Computed properties of Pb5STe4 (I4/mmm)

The starting structure is that of Pb5SeTe4 (I4/mmm), with Se replaced by S.

Method
Quantum ESPRESSO relaxed the cell in PBE, with GBRV 1.5 ultrasoft PBE pseudopotentials, cutoffs of 40 Ry for the orbitals and 320 Ry for the density, and Gaussian smearing of 0.02 eV. A copy was also relaxed with the machine-learned potential PET-OMAD-S.

Computing times, on virtual CPUs of a shared server
Method | k-points | One run
PBE (Quantum ESPRESSO) | 6×6×6 | 4.5 min on 8 CPUs
PET-OMAD-S | n/a | under 1 s on 1 CPU
One run is the wall time to compute the 10-atom cell from scratch, at fixed geometry with those k-points, plus any analysis of its bands, orbitals and charges, which differs between methods.

A machine-learned potential finds that this structure, once disturbed, distorts and gains at least 12 meV per atom. Spin-orbit coupling is left out of the properties listed below, though the crystal holds Pb and Te. The formation energy's elemental references include the S8 molecule.

Properties
Method | Band gap (eV) | Formation energy (eV/atom) | Volume per atom (Å³) | Bulk modulus (GPa)
PBE | 0.48 | −0.411 | 33.79 | n/a
PET-OMAD-S | n/a | −0.379 | 31.97 | 41

In PBE the gap is direct; the valence edge is mainly Te p and Pb s; the conduction edge is mainly Pb p. The tight-binding model GFN1-xTB disagrees on the bulk modulus, giving 93 GPa.

Stability
At 0 K, PET-OMAD-S finds it unstable, with imaginary vibration at the zone centre (down to 85i cm⁻¹).

Structure
The crystal is tetragonal (I4/mmm). Its primitive cell in extended XYZ format, in Å:
10
Lattice="0 0 4.5786 -4.5786 0 0 2.2893 -16.119 2.2893" pbc="T T T"
S -2.289 0 2.289
Te 0 -3.204 4.579
Te -2.289 -6.361 2.289
Te 0 -9.758 4.579
Te -2.289 -12.915 2.289
Pb -2.289 -9.61 2.289
Pb -2.289 -2.977 2.289
Pb 0 -6.509 4.579
Pb 0 -13.142 4.579
Pb 0 0 0